Relaxed structures: Y3Ag3Si2Ge

In Y3Ag3Si2Ge, one Si atom in 6 was replaced by As or Sb. All runs used one cell of 27 atoms, in which the atoms and the lattice relaxed.

Y3Ag3Si2Ge (P31m), relaxed in r2SCAN (VASP):
{"group": "P31m", "cell": {"a": 7.077, "c": 4.203}, "sites": [["Ag", "3c", 0, 0.2569, 0.5], ["Ge", "1a", 0, 0, 0.0001], ["Si", "2b", "1/3", "2/3", 0.5], ["Y", "3c", 0, 0.5842, 0.9999]]}

Y3Ag3Si2Ge (P31m), relaxed in PBEsol (Quantum ESPRESSO):
{"group": "P31m", "cell": {"a": 6.98, "c": 4.17}, "sites": [["Ag", "3c", 0, 0.7449, 0.5], ["Ge", "1a", 0, 0, 0.0001], ["Si", "2b", "1/3", "2/3", 0.5], ["Y", "3c", 0, 0.4181, 0.9999]]}

Y3Ag3Si2Ge (P31m), relaxed in SCAN+rVV10 (VASP):
{"group": "P31m", "cell": {"a": 7.014, "c": 4.179}, "sites": [["Ag", "3c", 0, 0.7448, 0.4984], ["Ge", "1a", 0, 0, 0.999], ["Si", "2b", "1/3", "2/3", 0.5008], ["Y", "3c", 0, 0.4179, 0.0013]]}

As substituting for Si in Y3Ag3Si2Ge (P31m), 1 in 6, relaxed in r2SCAN (VASP):
{"group": "R3", "cell": {"a": 12.243, "c": 12.658}, "sites": [["Ag", "9b", 0.0725, 0.5751, 0.1668], ["Ag", "9b", 0.0851, 0.8375, 0.1673], ["Ag", "9b", 0.0855, 0.5794, 0.4994], ["As", "3a", 0, 0, 0.4999], ["Ge", "9b", 0.001, 0.6675, 0.9999], ["Si", "3a", 0, 0, 0.1681], ["Si", "3a", 0, 0, 0.8319], ["Si", "9b", 0.0002, 0.3326, 0.1666], ["Y", "9b", 0.1933, 0.4713, 0.0003], ["Y", "9b", 0.1934, 0.4711, 0.3327], ["Y", "9b", 0.1937, 0.0551, 0.0004]]}

As substituting for Si in Y3Ag3Si2Ge (P31m), 1 in 6, relaxed in PBEsol (Quantum ESPRESSO):
{"group": "R3", "cell": {"a": 12.084, "c": 12.544}, "sites": [["Ag", "9b", 0.0743, 0.5765, 0.8334], ["Ag", "9b", 0.0846, 0.8364, 0.8338], ["Ag", "9b", 0.0849, 0.5799, 0.1661], ["As", "3a", 0, 0, 0.1667], ["Ge", "9b", 0.0001, 0.6658, 0.3333], ["Si", "3a", 0, 0, 0.4989], ["Si", "3a", 0, 0, 0.8344], ["Si", "9b", 0.0002, 0.3326, 0.8333], ["Y", "9b", 0.193, 0.4721, 0.6669], ["Y", "9b", 0.1931, 0.4717, 0.9995], ["Y", "9b", 0.1933, 0.0541, 0.667]]}

As substituting for Si in Y3Ag3Si2Ge (P31m), 1 in 6, relaxed in SCAN+rVV10 (VASP):
{"group": "R3", "cell": {"a": 12.142, "c": 12.566}, "sites": [["Ag", "9b", 0.0727, 0.5749, 0.167], ["Ag", "9b", 0.0845, 0.8359, 0.1669], ["Ag", "9b", 0.0856, 0.5801, 0.4984], ["As", "3a", 0, 0, 0.5003], ["Ge", "9b", 0.0009, 0.6675, 0.9998], ["Si", "3a", 0, 0, 0.1681], ["Si", "3a", 0, 0, 0.8321], ["Si", "9b", 0.0002, 0.3323, 0.1668], ["Y", "9b", 0.1931, 0.4714, 0.333], ["Y", "9b", 0.1931, 0.4719, 0.0006], ["Y", "9b", 0.1933, 0.0542, 0.0007]]}

Sb substituting for Si in Y3Ag3Si2Ge (P31m), 1 in 6, relaxed in r2SCAN (VASP):
{"group": "R3", "cell": {"a": 12.299, "c": 12.76}, "sites": [["Ag", "9b", 0.0706, 0.5744, 0.8345], ["Ag", "9b", 0.085, 0.837, 0.8333], ["Ag", "9b", 0.0859, 0.5797, 0.1661], ["Ge", "9b", 0.0004, 0.6677, 0.6668], ["Sb", "3a", 0, 0, 0.1664], ["Si", "3a", 0, 0, 0.4995], ["Si", "3a", 0, 0, 0.8336], ["Si", "9b", 0.0015, 0.3336, 0.8331], ["Y", "9b", 0.1909, 0.4672, 0.0041], ["Y", "9b", 0.1915, 0.4673, 0.6618], ["Y", "9b", 0.1934, 0.0551, 0.6672]]}

Sb substituting for Si in Y3Ag3Si2Ge (P31m), 1 in 6, relaxed in PBEsol (Quantum ESPRESSO):
{"group": "R3", "cell": {"a": 12.138, "c": 12.642}, "sites": [["Ag", "9b", 0.0713, 0.5753, 0.8342], ["Ag", "9b", 0.0844, 0.8359, 0.8333], ["Ag", "9b", 0.0852, 0.5801, 0.1662], ["Ge", "9b", 0.0003, 0.6677, 0.6668], ["Sb", "3a", 0, 0, 0.1665], ["Si", "3a", 0, 0, 0.4996], ["Si", "3a", 0, 0, 0.8335], ["Si", "9b", 0.0015, 0.3335, 0.8332], ["Y", "9b", 0.1904, 0.4681, 0.0039], ["Y", "9b", 0.1911, 0.4682, 0.6621], ["Y", "9b", 0.1929, 0.0539, 0.6671]]}

Sb substituting for Si in Y3Ag3Si2Ge (P31m), 1 in 6, relaxed in SCAN+rVV10 (VASP):
{"group": "R3", "cell": {"a": 12.197, "c": 12.66}, "sites": [["Ag", "9b", 0.0718, 0.5748, 0.168], ["Ag", "9b", 0.0846, 0.5818, 0.8331], ["Ag", "9b", 0.0857, 0.5805, 0.4989], ["Ge", "9b", 0.0003, 0.6676, 0.0002], ["Sb", "3a", 0, 0, 0.4996], ["Si", "3a", 0, 0, 0.167], ["Si", "3a", 0, 0, 0.8331], ["Si", "9b", 0.0016, 0.3337, 0.1665], ["Y", "9b", 0.1909, 0.4679, 0.3375], ["Y", "9b", 0.1913, 0.4676, 0.9951], ["Y", "9b", 0.1932, 0.0544, 0.0007]]}
